Monoclinic C2H9N4Te4P from first principles

This crystal was derived from C2H9N4O4P (Cc) by replacing O by Te.

We optimised the atoms and lattice with plane-wave rVV10 in our DFT code, keeping the symmetry. We then ran the hybrid HSE06+D3(BJ) (VASP) on the result.

Computing times, on virtual CPUs of a shared Intel Xeon server
Method | k-points | One run
rVV10 (our DFT code) | 4×4×1 | 92 s on 2 CPUs
mBEEF (VASP) | 4×4×1 | not given
HISS (our DFT code) | 3×3×1 | 3.4 min on 2 CPUs
HSE06+D3(BJ) (VASP) | 3×3×1 | not given
One run is the wall time to compute the 40-atom cell from scratch, at fixed geometry with those k-points, plus any analysis of its bands, orbitals and charges, which differs between methods. Semilocal runs correct the energies, forces and stresses of HISS (our DFT code) and HSE06+D3(BJ) (VASP) for a coarse k-mesh, and a single run's time leaves them out.

An atom moved by 1.2 Å as the cell relaxed, so its bonds may not be those that it was built with. Spin-orbit coupling is left out of the properties listed below, though the crystal holds Te. The formation energy's elemental references include diamond-cubic C and orthorhombic P. The HSE06+D3(BJ) k-mesh is coarse, which can put its gap about 0.05 eV off.

data_C2H9N4Te4P
_symmetry_space_group_name_H-M 'Cc'
_symmetry_Int_Tables_number 9
_cell_length_a 7.99
_cell_length_b 7.943
_cell_length_c 20.935
_cell_angle_alpha 90
_cell_angle_beta 91.27
_cell_angle_gamma 90
loop_
_atom_site_label
_atom_site_fract_x
_atom_site_fract_y
_atom_site_fract_z
H1 0.4064 0.1275 0.0333
H2 0.4173 0.4448 0.2747
H3 0.4312 0.5715 0.3437
H4 0.2037 0.1583 0.3783
H5 0.3656 0.1589 0.3223
H6 0.1045 0.0407 0.7019
H7 0.4894 0.1233 0.6376
H8 0.2725 0.1462 0.6297
H9 0.2141 0.4523 0.4486
C1 0.146 0.0559 0.2909
C2 0.3618 0.0257 0.7121
N1 0.4869 0.521 0.3043
N2 0.24 0.1446 0.3313
N3 0.201 0.0022 0.733
N4 0.3731 0.1054 0.657
Te1 0.0855 0.5527 0.2597
Te2 0.3153 0.4295 0.1301
Te3 0.214 0.1462 0.4971
Te4 0.2027 0.668 0.4368
P1 0.4218 0.3065 0.0289

Property | rVV10 | HSE06+D3(BJ)
Band gap (eV) | 0.90 | 1.67
Formation energy (eV/atom) | −0.012 | n/a
Volume per atom (Å³) | 16.60 | n/a
Harmonic-mean electron mass (m_e) | 0.978 | n/a

In rVV10 the gap is direct; the valence edge is mainly Te p; the conduction edge is mainly Te p. The machine-learned potential MACE-MPA-0+D3(BJ) has no result, as it relaxes the crystal to another structure.